Relaxed structures: Sc2TaNbO8

Films of Sc2TaNbO8 with (010) faces were cut to different thicknesses. Each has the bulk's composition, and bare surfaces. Indices refer to the conventional cell of the ordered crystal (Cmmm). The in-plane lattice was held at the bulk's, and all atoms relaxed.

Sc2TaNbO8 (Cmmm), relaxed in PBE:
{"group": "Cmmm", "cell": {"a": 6.704, "b": 6.925, "c": 6.268}, "sites": [["Nb", "2d", 0, 0, 0.5], ["O", "4g", 0.2057, 0.5, 0], ["O", "4h", 0.2069, 0.5, 0.5], ["O", "8n", 0, 0.1862, 0.2493], ["Sc", "4l", 0, 0.5, 0.2495], ["Ta", "2a", 0, 0, 0]]}

The (010) surface of Sc2TaNbO8 (Cmmm), 3.5 Å film, relaxed in PBE:
12
Lattice="6.2681 0 0 0 6.7042 0 0 0 15.579" pbc="T T F"
O 1.57 3.352 6.537
O 4.698 3.352 6.537
Sc 1.571 0 7.79
Sc 4.697 0 7.79
O 0 1.295 7.79
O 3.134 1.283 7.79
Ta 0 3.352 7.79
Nb 3.134 3.352 7.79
O 0 5.409 7.79
O 3.134 5.421 7.79
O 1.57 3.352 9.042
O 4.698 3.352 9.042

The (010) surface of Sc2TaNbO8 (Cmmm), 6.9 Å film, relaxed in PBE:
24
Lattice="6.2681 0 0 0 6.7042 0 0 0 19.0415" pbc="T T F"
O 1.572 3.352 6.406
O 4.696 3.352 6.406
Nb 3.134 3.352 7.467
Ta 0 3.352 7.626
O 0 1.349 7.658
O 3.134 1.362 7.706
O 3.134 5.343 7.706
O 0 5.355 7.658
Sc 1.565 0 8.056
Sc 4.703 0 8.056
O 1.517 3.352 8.989
O 4.751 3.352 8.989
O 1.517 0 10.052
O 4.751 0 10.052
Sc 1.565 3.352 10.986
Sc 4.703 3.352 10.986
O 3.134 1.99 11.336
O 3.134 4.714 11.336
Ta 0 0 11.416
O 0 2.003 11.384
O 0 4.701 11.384
Nb 3.134 0 11.575
O 1.572 0 12.635
O 4.696 0 12.635

The (010) surface of Sc2TaNbO8 (Cmmm), 10.4 Å film, relaxed in PBE:
36
Lattice="6.2681 0 0 0 6.7042 0 0 0 22.5041" pbc="T T F"
O 1.578 3.352 6.507
O 4.69 3.352 6.507
Nb 3.134 3.352 7.535
O 0 1.341 7.638
O 0 5.363 7.638
O 3.134 1.335 7.685
O 3.134 5.37 7.685
Ta 0 3.352 7.812
Sc 1.567 0 7.907
Sc 4.701 0 7.907
O 1.507 3.352 9.095
O 4.762 3.352 9.095
O 1.559 0 9.963
O 4.709 0 9.963
Ta 0 0 11.252
Nb 3.134 0 11.252
O 3.134 1.94 11.252
O 0 1.95 11.252
Sc 1.563 3.352 11.252
Sc 4.705 3.352 11.252
O 0 4.754 11.252
O 3.134 4.764 11.252
O 1.559 0 12.541
O 4.709 0 12.541
O 1.507 3.352 13.409
O 4.762 3.352 13.409
Sc 1.567 0 14.597
Sc 4.701 0 14.597
Ta 0 3.352 14.692
O 3.134 1.335 14.819
O 3.134 5.37 14.819
O 0 1.341 14.866
O 0 5.363 14.866
Nb 3.134 3.352 14.969
O 1.578 3.352 15.997
O 4.69 3.352 15.997
